Relaxed structures: NiB

In NiB, every Ni atom was replaced by V or Nb. Each began in the structure of NiB, and the atoms and the lattice relaxed within its symmetry.

VB (Cmcm), held on the lattice of NiB, relaxed in PBEsol (our DFT code):
{"group": "Cmcm", "cell": {"a": 2.892, "b": 7.306, "c": 2.968}, "sites": [["B", "4c", 0, 0.4356, 0.25], ["V", "4c", 0, 0.1473, 0.25]]}

VB (Cmcm), held on the lattice of NiB, relaxed in r2SCAN (our DFT code):
{"group": "Cmcm", "cell": {"a": 2.921, "b": 7.305, "c": 2.962}, "sites": [["B", "4c", 0, 0.4356, 0.25], ["V", "4c", 0, 0.147, 0.25]]}

VB (Cmcm), held on the lattice of NiB, relaxed in PBE (SIESTA):
{"group": "Cmcm", "cell": {"a": 2.951, "b": 7.387, "c": 2.99}, "sites": [["B", "4c", 0, 0.4353, 0.25], ["V", "4c", 0, 0.1468, 0.25]]}
